Relaxed structures: CoCuAl3

Films of CoCuAl3 with (11-20) faces were cut to different thicknesses. Each has the bulk's composition, and bare surfaces. Indices refer to the conventional cell of the ordered crystal (P3m1). The in-plane lattice was held at the bulk's, and all atoms relaxed.

The (11-20) surface of CoCuAl3 (P3m1), 4.0 Å film, relaxed in PBEsol (GPAW):
10
Lattice="4.9023 0 0 0 7.0091 0 0 0 15.0199" pbc="T T F"
Al 0.091 3.603 6.359
Cu 4.188 1.122 6.492
Al 3.135 5.836 6.464
Al 1.727 1.067 6.6
Co 0.664 5.894 6.729
Co 0.664 2.389 8.291
Al 1.727 4.572 8.42
Cu 4.188 4.626 8.527
Al 3.135 2.332 8.556
Al 0.091 0.099 8.661

The (11-20) surface of CoCuAl3 (P3m1), 6.1 Å film, relaxed in PBEsol (GPAW):
15
Lattice="4.9023 0 0 0 7.0091 0 0 0 17.0398" pbc="T T F"
Al 3.112 5.798 6.401
Cu 4.177 1.151 6.525
Al 0.207 3.55 6.454
Al 1.714 1.075 6.6
Co 0.647 5.871 6.571
Co 0.678 2.381 8.52
Al 3.121 2.386 8.52
Al 1.681 4.749 8.52
Cu 4.142 4.66 8.52
Al 0.079 7.008 8.52
Al 1.714 1.075 10.44
Cu 4.177 1.151 10.515
Co 0.647 5.871 10.468
Al 0.207 3.55 10.585
Al 3.112 5.798 10.639

The (11-20) surface of CoCuAl3 (P3m1), 8.1 Å film, relaxed in PBEsol (GPAW):
20
Lattice="4.9023 0 0 0 7.0091 0 0 0 19.0597" pbc="T T F"
Al 0.184 3.565 6.442
Al 3.111 5.8 6.414
Cu 4.184 1.124 6.534
Al 1.713 1.062 6.554
Co 0.643 5.867 6.596
Co 0.668 2.362 8.472
Al 3.108 2.363 8.471
Al 1.681 4.715 8.51
Cu 4.137 4.683 8.55
Al 0.18 7.008 8.566
Al 1.681 1.21 10.55
Cu 4.137 1.179 10.51
Al 0.18 3.504 10.494
Co 0.668 5.867 10.588
Al 3.108 5.868 10.588
Co 0.643 2.363 12.463
Al 1.713 4.567 12.506
Cu 4.184 4.628 12.525
Al 0.184 0.06 12.618
Al 3.111 2.295 12.646
